Relaxed structures: VNi2

In VNi2, every V atom was replaced by Pd or Pt. Each began in the structure of VNi2, and the atoms and the lattice relaxed within its symmetry.

VNi2 (Immm), relaxed in PBE (Quantum ESPRESSO):
{"group": "Immm", "cell": {"a": 2.532, "b": 3.565, "c": 7.613}, "sites": [["Ni", "4i", 0, 0, 0.3324], ["V", "2a", 0, 0, 0]]}

PtNi2 (Immm), spin-polarized, relaxed in PBE (Quantum ESPRESSO):
{"group": "Immm", "cell": {"a": 2.667, "b": 3.617, "c": 7.845}, "sites": [["Ni", "4i", 0, 0, 0.3296], ["Pt", "2a", 0, 0, 0]]}
